Relaxed structures: Ag5Ga4

Films of Ag5Ga4 were cut with (100) or (110) faces. Each has the bulk's composition, and bare surfaces. The in-plane lattice was held at the bulk's, and all atoms relaxed.

The (100) surface of Ag5Ga4 (I4/mmm), 9.9 Å film, relaxed in r2SCAN:
18
Lattice="10.0165 0 0 0 3.1055 0 0 0 21.3061" pbc="T T F"
Ag 3.491 0 6.482
Ag 6.526 0 6.482
Ga 0 0 6.614
Ga 2.028 1.553 8.192
Ag 5.008 1.553 8.232
Ga 7.989 1.553 8.192
Ga 0 0 9.364
Ag 3.555 0 10.133
Ag 6.462 0 10.133
Ag 1.454 1.553 11.173
Ag 8.563 1.553 11.173
Ga 5.008 1.553 11.942
Ag 0 0 13.075
Ga 2.98 0 13.114
Ga 7.036 0 13.114
Ga 5.008 1.553 14.692
Ag 1.518 1.553 14.825
Ag 8.499 1.553 14.825

The (100) surface of Ag5Ga4 (I4/mmm), 9.9 Å film, relaxed in PBEsol:
18
Lattice="9.8923 0 0 0 3.0995 0 0 0 21.3061" pbc="T T F"
Ag 3.432 0 6.529
Ag 6.46 0 6.529
Ga 0 0 6.644
Ga 2.024 1.55 8.226
Ga 7.868 1.55 8.226
Ag 4.946 1.55 8.252
Ga 0 0 9.398
Ag 3.505 0 10.129
Ag 6.387 0 10.129
Ag 1.441 1.55 11.177
Ag 8.452 1.55 11.177
Ga 4.946 1.55 11.908
Ag 0 0 13.055
Ga 2.922 0 13.08
Ga 6.97 0 13.08
Ga 4.946 1.55 14.663
Ag 1.514 1.55 14.777
Ag 8.378 1.55 14.777
